Magnetic moments of In3V5O14 (P31m)

The starting structure is that of Tl3V5O14 (P31m), with Tl replaced by In.

VASP relaxed the atoms and the lattice in PBE+U, with PBE PAW potentials (O, V_pv, In_d), a 520 eV cutoff, Gaussian smearing of 0.05 eV, U = 3.25 eV on V d and 3×3×4 k-points along the computed cell's own vectors. r2SCAN was run once at that geometry, with no U, from the same starting spins. The spins are collinear and spin–orbit coupling is left out, so no moment has an orbital part. An atom's moment is the part within a sphere round it, so the atoms' moments needn't add up to the cell's.

Computing times, on virtual CPUs of a shared server
Method | k-points | Work | Runs | Total CPU time
PBE+U (VASP) | 3×3×4 | 1 cell of 22 atoms, relaxed | 5 | 1.7 h
r2SCAN (VASP) | 3×3×4 | 1 cell of 22 atoms, fixed geometry | 1 | 51 min
A total includes any relaxation, mostly from another method's geometry, and further runs for band edges, spin states, other properties or references, whose cells and meshes can differ.

The PBE+U formation energy is against the pure elements, each relaxed by the same method but with no U on V. It includes the fitted corrections of Wang et al. (2021) that the Materials Project uses: −0.687 eV for each O and −1.700 eV for each V. In a test on known compounds, such values lay typically 0.05 eV per atom from measured enthalpies, and over 0.18 in one case of ten. It doesn't show whether the crystal is stable against other compounds.

The crystal is trigonal (P31m). Its 22-atom cell in fractional coordinates:
a, b, c = 8.835, 8.835, 5.346 Å; α, β, γ = 90°, 90°, 120°
O 0.3333 0.6667 0.9799
O 0.6667 0.3333 0.9799
O 0.7653 0.7653 0.9916
O 0 0.2347 0.9916
O 0.2347 0 0.9916
O 0.169 0.169 0.3793
O 0 0.831 0.3793
O 0.831 0 0.3793
O 0.5387 0.7081 0.4088
O 0.1693 0.4613 0.4088
O 0.2919 0.8307 0.4088
O 0.8307 0.2919 0.4088
O 0.4613 0.1693 0.4088
O 0.7081 0.5387 0.4088
V 0.6667 0.3333 0.2899
V 0.3333 0.6667 0.2899
V 0.2266 0 0.2964
V 0.7734 0.7734 0.2964
V 0 0.2266 0.2964
In 0.3792 0.3792 0.7351
In 0 0.6208 0.7351
In 0.6208 0 0.7351

Spin moments in μB, in the same order of atoms:
PBE+U: 0.00 0.00 0.00 0.00 0.00 0.00 0.00 0.00 0.00 0.00 0.00 0.00 0.00 0.00 0.00 0.00 0.00 0.00 0.00 0.00 0.00 0.00
r2SCAN: 0.00 0.00 0.00 0.00 0.00 0.00 0.00 0.00 0.00 0.00 0.00 0.00 0.00 0.00 0.00 0.00 0.00 0.00 0.00 0.00 0.00 0.00

Net spin moment of the 22-atom cell: PBE+U gives 0.00 μB, r2SCAN gives 0.00 μB
Formation energy: PBE+U gives −2.080 eV/atom
Volume: PBE+U gives 16.43 Å³ per atom

In PBE+U the state given has no atom with a moment of 0.1 μB or more, and a gap at the computed k-points. Its spins started with sizes of 3 μB on V. The crystal was first relaxed from a start with parallel spins, and two other patterns of signs were then tried at that geometry. Both ended with much the same moments as the first. An order that wasn't tried may lie lower. The relaxation kept the symmetry of the atoms and their starting spins. Any distortions of under 0.02 Å were then averaged out.